Relaxed structures: WMo3S6Se2

Biaxial strain was applied to WMo3S6Se2 in the (0001) plane. Positive strain is tensile. The atoms and the rest of the lattice relaxed, so that the only stress is the imposed one.

WMo3S6Se2 (P3m1), +1.5% biaxial strain in the (0001) plane, relaxed in PBE+D3(BJ) (GPAW):
{"group": "P3m1", "cell": {"a": 3.227, "c": 24.37}, "sites": [["Mo", "1b", "1/3", "2/3", 0.1277], ["Mo", "1c", "2/3", "1/3", 0.3717], ["Mo", "1c", "2/3", "1/3", 0.8734], ["S", "1b", "1/3", "2/3", 0.309], ["S", "1b", "1/3", "2/3", 0.8102], ["S", "1b", "1/3", "2/3", 0.9366], ["S", "1c", "2/3", "1/3", 0.1904], ["S", "1c", "2/3", "1/3", 0.5636], ["S", "1c", "2/3", "1/3", 0.6908], ["Se", "1b", "1/3", "2/3", 0.4416], ["Se", "1c", "2/3", "1/3", 0.0579], ["W", "1b", "1/3", "2/3", 0.6272]]}

WMo3S6Se2 (P3m1), +3% biaxial strain in the (0001) plane, relaxed in PBE+D3(BJ) (GPAW):
{"group": "P3m1", "cell": {"a": 3.275, "c": 24.226}, "sites": [["Mo", "1b", "1/3", "2/3", 0.128], ["Mo", "1c", "2/3", "1/3", 0.3714], ["Mo", "1c", "2/3", "1/3", 0.8735], ["S", "1b", "1/3", "2/3", 0.3091], ["S", "1b", "1/3", "2/3", 0.8106], ["S", "1b", "1/3", "2/3", 0.9365], ["S", "1c", "2/3", "1/3", 0.1903], ["S", "1c", "2/3", "1/3", 0.5637], ["S", "1c", "2/3", "1/3", 0.6904], ["Se", "1b", "1/3", "2/3", 0.441], ["Se", "1c", "2/3", "1/3", 0.0584], ["W", "1b", "1/3", "2/3", 0.627]]}

WMo3S6Se2 (P3m1), +4.5% biaxial strain in the (0001) plane, relaxed in PBE+D3(BJ) (GPAW):
{"group": "P3m1", "cell": {"a": 3.322, "c": 24.102}, "sites": [["Mo", "1b", "1/3", "2/3", 0.1281], ["Mo", "1c", "2/3", "1/3", 0.3713], ["Mo", "1c", "2/3", "1/3", 0.8736], ["S", "1b", "1/3", "2/3", 0.3093], ["S", "1b", "1/3", "2/3", 0.811], ["S", "1b", "1/3", "2/3", 0.9363], ["S", "1c", "2/3", "1/3", 0.1901], ["S", "1c", "2/3", "1/3", 0.5639], ["S", "1c", "2/3", "1/3", 0.69], ["Se", "1b", "1/3", "2/3", 0.4406], ["Se", "1c", "2/3", "1/3", 0.0588], ["W", "1b", "1/3", "2/3", 0.627]]}

WMo3S6Se2 (P3m1), +4.5% biaxial strain in the (0001) plane, other dimensions held, relaxed in PBE+D3(BJ) (GPAW):
{"group": "P3m1", "cell": {"a": 3.322, "c": 24.486}, "sites": [["Mo", "1b", "1/3", "2/3", 0.1281], ["Mo", "1c", "2/3", "1/3", 0.3713], ["Mo", "1c", "2/3", "1/3", 0.8737], ["S", "1b", "1/3", "2/3", 0.3101], ["S", "1b", "1/3", "2/3", 0.8119], ["S", "1b", "1/3", "2/3", 0.9354], ["S", "1c", "2/3", "1/3", 0.1892], ["S", "1c", "2/3", "1/3", 0.5648], ["S", "1c", "2/3", "1/3", 0.6891], ["Se", "1b", "1/3", "2/3", 0.4396], ["Se", "1c", "2/3", "1/3", 0.0598], ["W", "1b", "1/3", "2/3", 0.627]]}
